Relaxed structures: ScAlN2

Shear strain was applied to ScAlN2 between [0001] and [11-20]. The strain is the decrease of the right angle between them, in hundredths of a radian. Indices refer to the conventional cell of the ordered crystal (R-3m). On the cubic axes of the simpler crystal in which Al and Sc aren't told apart, [0001] is of the type <111> and [11-20] is of the type <110>. Only the atoms relaxed in the strained cells.

ScAlN2 (R-3m), +1.12% shear strain between [0001] and [11-20], relaxed in PBEsol (Quantum ESPRESSO):
{"group": "P-1", "cell": {"a": 3.032, "b": 3.032, "c": 5.181, "alpha": 89.7, "beta": 73.3, "gamma": 60.0}, "sites": [["Al", "1g", 0, 0.5, 0.5], ["N", "2i", 0.4887, 0.7551, 0.2687], ["Sc", "1a", 0, 0, 0]]}

ScAlN2 (R-3m), +1.12% shear strain between [0001] and [11-20], relaxed in PBE (SIESTA):
{"group": "P-1", "cell": {"a": 3.063, "b": 3.063, "c": 5.234, "alpha": 89.7, "beta": 73.3, "gamma": 60.0}, "sites": [["Al", "1g", 0, 0.5, 0.5], ["N", "2i", 0.4887, 0.7551, 0.2686], ["Sc", "1a", 0, 0, 0]]}

ScAlN2 (R-3m), +2.25% shear strain between [0001] and [11-20], relaxed in PBEsol (Quantum ESPRESSO):
{"group": "P-1", "cell": {"a": 3.032, "b": 3.032, "c": 5.165, "alpha": 89.39, "beta": 73.57, "gamma": 60.0}, "sites": [["Al", "1g", 0, 0.5, 0.5], ["N", "2i", 0.4899, 0.754, 0.2686], ["Sc", "1a", 0, 0, 0]]}

ScAlN2 (R-3m), +2.25% shear strain between [0001] and [11-20], relaxed in PBE (SIESTA):
{"group": "P-1", "cell": {"a": 3.063, "b": 3.063, "c": 5.218, "alpha": 89.39, "beta": 73.57, "gamma": 60.0}, "sites": [["Al", "1g", 0, 0.5, 0.5], ["N", "2i", 0.4897, 0.7541, 0.2685], ["Sc", "1a", 0, 0, 0]]}

ScAlN2 (R-3m), +3.38% shear strain between [0001] and [11-20], relaxed in PBEsol (Quantum ESPRESSO):
{"group": "P-1", "cell": {"a": 3.032, "b": 3.032, "c": 5.149, "alpha": 89.08, "beta": 73.84, "gamma": 60.01}, "sites": [["Al", "1g", 0, 0.5, 0.5], ["N", "2i", 0.4911, 0.7529, 0.2686], ["Sc", "1a", 0, 0, 0]]}

ScAlN2 (R-3m), +3.38% shear strain between [0001] and [11-20], relaxed in PBE (SIESTA):
{"group": "P-1", "cell": {"a": 3.063, "b": 3.063, "c": 5.202, "alpha": 89.08, "beta": 73.84, "gamma": 60.01}, "sites": [["Al", "1g", 0, 0.5, 0.5], ["N", "2i", 0.4909, 0.7531, 0.2685], ["Sc", "1a", 0, 0, 0]]}
